Relaxed structures: YPdGa2

One point defect at a time was put into YPdGa2: Pd-on-Y antisite; Pd vacancy; Y-on-Pd antisite. The perfect cell has 32 atoms. Its lattice was held, and the atoms relaxed.

YPdGa2 (Cmcm), relaxed in r2SCAN+D3(BJ)+SOC:
{"group": "Cmcm", "cell": {"a": 4.391, "b": 10.047, "c": 6.53}, "sites": [["Ga", "8f", 0, 0.373, 0.0548], ["Pd", "4c", 0, 0.2009, 0.75], ["Y", "4c", 0, 0.0888, 0.25]]}

A neutral Pd-on-Y antisite in YPdGa2 (Cmcm), 32-atom cell, relaxed in r2SCAN:
{"group": "Fmm2", "cell": {"a": 8.82, "b": 13.152, "c": 20.219}, "sites": [["Ga", "8c", 0, 0.0953, 0.9344], ["Ga", "8c", 0, 0.0977, 0.4478], ["Ga", "8c", 0, 0.1518, 0.3102], ["Ga", "8c", 0, 0.1524, 0.8076], ["Ga", "16e", 0.2264, 0.1463, 0.5631], ["Ga", "16e", 0.2492, 0.0979, 0.1898], ["Pd", "4a", 0, 0, 0.2248], ["Pd", "4a", 0, 0, 0.5791], ["Pd", "4a", 0, 0, 0.7204], ["Pd", "8b", 0.25, 0.25, 0.276], ["Pd", "8c", 0, 0.2365, 0.0229], ["Pd", "8d", 0.2489, 0, 0.9762], ["Y", "4a", 0, 0, 0.0792], ["Y", "8b", 0.25, 0.25, 0.4203], ["Y", "8c", 0, 0.2493, 0.666], ["Y", "8d", 0.2492, 0, 0.331]]}

A neutral Pd-on-Y antisite in YPdGa2 (Cmcm), 32-atom cell, relaxed in PBEsol:
{"group": "Fmm2", "cell": {"a": 8.753, "b": 13.044, "c": 20.062}, "sites": [["Ga", "8c", 0, 0.0957, 0.9344], ["Ga", "8c", 0, 0.0986, 0.4472], ["Ga", "8c", 0, 0.1512, 0.3105], ["Ga", "8c", 0, 0.1514, 0.8073], ["Ga", "16e", 0.2259, 0.1458, 0.563], ["Ga", "16e", 0.2489, 0.0986, 0.1901], ["Pd", "4a", 0, 0, 0.2249], ["Pd", "4a", 0, 0, 0.5795], ["Pd", "4a", 0, 0, 0.72], ["Pd", "8b", 0.25, 0.25, 0.2761], ["Pd", "8c", 0, 0.2359, 0.0231], ["Pd", "8d", 0.2492, 0, 0.9761], ["Y", "4a", 0, 0, 0.0793], ["Y", "8b", 0.25, 0.25, 0.4201], ["Y", "8c", 0, 0.2493, 0.666], ["Y", "8d", 0.2496, 0, 0.3312]]}

A neutral Pd-on-Y antisite in YPdGa2 (Cmcm), 32-atom cell, relaxed in r2SCAN+D3(BJ)+SOC:
{"group": "Fmm2", "cell": {"a": 8.783, "b": 13.06, "c": 20.094}, "sites": [["Ga", "8c", 0, 0.0954, 0.934], ["Ga", "8c", 0, 0.0979, 0.4474], ["Ga", "8c", 0, 0.1516, 0.3108], ["Ga", "8c", 0, 0.1522, 0.8078], ["Ga", "16e", 0.2267, 0.1465, 0.5633], ["Ga", "16e", 0.2492, 0.098, 0.1896], ["Pd", "4a", 0, 0, 0.2248], ["Pd", "4a", 0, 0, 0.579], ["Pd", "4a", 0, 0, 0.7201], ["Pd", "8b", 0.25, 0.25, 0.2761], ["Pd", "8c", 0, 0.2363, 0.0231], ["Pd", "8d", 0.2489, 0, 0.9761], ["Y", "4a", 0, 0, 0.0791], ["Y", "8b", 0.25, 0.25, 0.4203], ["Y", "8c", 0, 0.2494, 0.6662], ["Y", "8d", 0.2494, 0, 0.3309]]}

A neutral Pd vacancy in YPdGa2 (Cmcm), 32-atom cell, relaxed in r2SCAN:
{"group": "Fmm2", "cell": {"a": 8.82, "b": 13.152, "c": 20.219}, "sites": [["Ga", "8c", 0, 0.0969, 0.4379], ["Ga", "8c", 0, 0.0971, 0.9406], ["Ga", "8c", 0, 0.147, 0.8132], ["Ga", "8c", 0, 0.1599, 0.3121], ["Ga", "16e", 0.2481, 0.1516, 0.0614], ["Ga", "16e", 0.249, 0.0959, 0.1872], ["Pd", "4a", 0, 0, 0.7254], ["Pd", "8b", 0.25, 0.25, 0.2739], ["Pd", "8c", 0, 0.2485, 0.525], ["Pd", "8d", 0.2493, 0, 0.9744], ["Y", "4a", 0, 0, 0.0869], ["Y", "4a", 0, 0, 0.5802], ["Y", "8b", 0.25, 0.25, 0.4202], ["Y", "8c", 0, 0.2469, 0.6699], ["Y", "8d", 0.2379, 0, 0.3265]]}

A neutral Pd vacancy in YPdGa2 (Cmcm), 32-atom cell, relaxed in PBEsol:
{"group": "Fmm2", "cell": {"a": 8.753, "b": 13.044, "c": 20.062}, "sites": [["Ga", "8c", 0, 0.0974, 0.4378], ["Ga", "8c", 0, 0.0979, 0.9409], ["Ga", "8c", 0, 0.1471, 0.8126], ["Ga", "8c", 0, 0.1571, 0.3102], ["Ga", "16e", 0.2472, 0.0967, 0.1882], ["Ga", "16e", 0.2476, 0.1509, 0.0613], ["Pd", "4a", 0, 0, 0.7248], ["Pd", "8b", 0.25, 0.25, 0.2742], ["Pd", "8c", 0, 0.2478, 0.5248], ["Pd", "8d", 0.2492, 0, 0.9747], ["Y", "4a", 0, 0, 0.0878], ["Y", "4a", 0, 0, 0.5803], ["Y", "8b", 0.25, 0.25, 0.4199], ["Y", "8c", 0, 0.2461, 0.6691], ["Y", "8d", 0.2399, 0, 0.3276]]}

A neutral Pd vacancy in YPdGa2 (Cmcm), 32-atom cell, relaxed in r2SCAN+D3(BJ)+SOC:
{"group": "Fmm2", "cell": {"a": 8.783, "b": 13.06, "c": 20.094}, "sites": [["Ga", "8c", 0, 0.097, 0.4375], ["Ga", "8c", 0, 0.0972, 0.9405], ["Ga", "8c", 0, 0.1471, 0.8134], ["Ga", "8c", 0, 0.1591, 0.3117], ["Ga", "16e", 0.2478, 0.1514, 0.0617], ["Ga", "16e", 0.2479, 0.096, 0.1872], ["Pd", "4a", 0, 0, 0.7252], ["Pd", "8b", 0.25, 0.25, 0.2741], ["Pd", "8c", 0, 0.2482, 0.525], ["Pd", "8d", 0.2492, 0, 0.9744], ["Y", "4a", 0, 0, 0.0874], ["Y", "4a", 0, 0, 0.5801], ["Y", "8b", 0.25, 0.25, 0.4202], ["Y", "8c", 0, 0.2465, 0.6698], ["Y", "8d", 0.2381, 0, 0.3265]]}

A neutral Y-on-Pd antisite in YPdGa2 (Cmcm), 32-atom cell, relaxed in r2SCAN:
{"group": "Fmm2", "cell": {"a": 8.82, "b": 13.152, "c": 20.219}, "sites": [["Ga", "8c", 0, 0.0965, 0.9373], ["Ga", "8c", 0, 0.0997, 0.4438], ["Ga", "8c", 0, 0.1494, 0.8114], ["Ga", "8c", 0, 0.1629, 0.3235], ["Ga", "16e", 0.2353, 0.0994, 0.6815], ["Ga", "16e", 0.2434, 0.1525, 0.5592], ["Pd", "4a", 0, 0, 0.7269], ["Pd", "8b", 0.25, 0.25, 0.2728], ["Pd", "8c", 0, 0.2428, 0.0245], ["Pd", "8d", 0.2476, 0, 0.4752], ["Y", "4a", 0, 0, 0.0767], ["Y", "4a", 0, 0, 0.2307], ["Y", "4a", 0, 0, 0.5817], ["Y", "8b", 0.25, 0.25, 0.4202], ["Y", "8c", 0, 0.2464, 0.1679], ["Y", "8d", 0.2465, 0, 0.8342]]}

A neutral Y-on-Pd antisite in YPdGa2 (Cmcm), 32-atom cell, relaxed in PBEsol:
{"group": "Fmm2", "cell": {"a": 8.753, "b": 13.044, "c": 20.062}, "sites": [["Ga", "8c", 0, 0.0972, 0.9375], ["Ga", "8c", 0, 0.1002, 0.4437], ["Ga", "8c", 0, 0.1479, 0.8106], ["Ga", "8c", 0, 0.1635, 0.3231], ["Ga", "16e", 0.2346, 0.1003, 0.6822], ["Ga", "16e", 0.2442, 0.1518, 0.5591], ["Pd", "4a", 0, 0, 0.7264], ["Pd", "8b", 0.25, 0.25, 0.2729], ["Pd", "8c", 0, 0.2434, 0.0245], ["Pd", "8d", 0.2481, 0, 0.475], ["Y", "4a", 0, 0, 0.0777], ["Y", "4a", 0, 0, 0.2309], ["Y", "4a", 0, 0, 0.5817], ["Y", "8b", 0.25, 0.25, 0.42], ["Y", "8c", 0, 0.2455, 0.1676], ["Y", "8d", 0.2484, 0, 0.8341]]}

A neutral Y-on-Pd antisite in YPdGa2 (Cmcm), 32-atom cell, relaxed in r2SCAN+D3(BJ)+SOC:
{"group": "Fmm2", "cell": {"a": 8.783, "b": 13.06, "c": 20.094}, "sites": [["Ga", "8c", 0, 0.0967, 0.9372], ["Ga", "8c", 0, 0.0997, 0.4436], ["Ga", "8c", 0, 0.149, 0.8116], ["Ga", "8c", 0, 0.1631, 0.3236], ["Ga", "16e", 0.2354, 0.0995, 0.6814], ["Ga", "16e", 0.2437, 0.1524, 0.5593], ["Pd", "4a", 0, 0, 0.7268], ["Pd", "8b", 0.25, 0.25, 0.2728], ["Pd", "8c", 0, 0.243, 0.0247], ["Pd", "8d", 0.248, 0, 0.4749], ["Y", "4a", 0, 0, 0.0773], ["Y", "4a", 0, 0, 0.2308], ["Y", "4a", 0, 0, 0.5816], ["Y", "8b", 0.25, 0.25, 0.4201], ["Y", "8c", 0, 0.2464, 0.1681], ["Y", "8d", 0.2477, 0, 0.8337]]}
